Relaxed structures: Si3N4

In Si3N4, one N atom in 16 (site 2 of 4) was replaced by C, O or S. All runs used one cell of 28 atoms, in which the atoms and the lattice relaxed.

Si3N4 (P31c), relaxed in PBE (GPAW):
{"group": "P31c", "cell": {"a": 7.834, "c": 5.679}, "sites": [["N", "2a", 0, 0, 0.011], ["N", "2b", "1/3", "2/3", 0.3592], ["N", "6c", 0.0042, 0.3188, 0.2655], ["N", "6c", 0.0454, 0.6555, 0.0307], ["Si", "6c", 0.0824, 0.5703, 0.3034], ["Si", "6c", 0.0862, 0.2535, 0.0116]]}

C substituting for N (site 2 of 4) in Si3N4 (P31c), 1 in 16, spin-polarized, relaxed in PBE (GPAW):
{"group": "P3", "cell": {"a": 7.923, "c": 5.615}, "sites": [["C", "1a", 0, 0, 0.9925], ["N", "1a", 0, 0, 0.4903], ["N", "1b", "1/3", "2/3", 0.6314], ["N", "1c", "2/3", "1/3", 0.1398], ["N", "3d", 0.007, 0.6842, 0.7333], ["N", "3d", 0.051, 0.3984, 0.97], ["N", "3d", 0.3228, 0.3184, 0.2379], ["N", "3d", 0.3881, 0.0459, 0.4692], ["Si", "3d", 0.0853, 0.5139, 0.6925], ["Si", "3d", 0.0916, 0.8295, 0.9911], ["Si", "3d", 0.2561, 0.169, 0.4899], ["Si", "3d", 0.5126, 0.0838, 0.1955]]}

O substituting for N (site 2 of 4) in Si3N4 (P31c), 1 in 16, spin-polarized, relaxed in PBE (GPAW):
{"group": "P3", "cell": {"a": 7.905, "c": 5.66}, "sites": [["N", "1a", 0, 0, 0.5114], ["N", "1b", "1/3", "2/3", 0.364], ["N", "1c", "2/3", "1/3", 0.8581], ["N", "3d", 0.0065, 0.3191, 0.2673], ["N", "3d", 0.0492, 0.6508, 0.0302], ["N", "3d", 0.32, 0.0045, 0.7627], ["N", "3d", 0.3887, 0.3431, 0.5306], ["O", "1a", 0, 0, 0.0111], ["Si", "3d", 0.0839, 0.5687, 0.3072], ["Si", "3d", 0.0931, 0.2649, 0.0096], ["Si", "3d", 0.2526, 0.087, 0.5111], ["Si", "3d", 0.5135, 0.4303, 0.8023]]}

S substituting for N (site 2 of 4) in Si3N4 (P31c), 1 in 16, spin-polarized, relaxed in PBE (GPAW):
{"group": "P3", "cell": {"a": 8.035, "c": 5.651}, "sites": [["N", "1a", 0, 0, 0.5083], ["N", "1b", "1/3", "2/3", 0.3773], ["N", "1c", "2/3", "1/3", 0.8578], ["N", "3d", 0.011, 0.3289, 0.2704], ["N", "3d", 0.0572, 0.6469, 0.0304], ["N", "3d", 0.33, 0.0042, 0.7555], ["N", "3d", 0.3838, 0.3371, 0.5318], ["S", "1a", 0, 0, 0.0084], ["Si", "3d", 0.0867, 0.5731, 0.3166], ["Si", "3d", 0.1036, 0.2966, 0.0041], ["Si", "3d", 0.2502, 0.0833, 0.5085], ["Si", "3d", 0.5107, 0.4246, 0.8013]]}
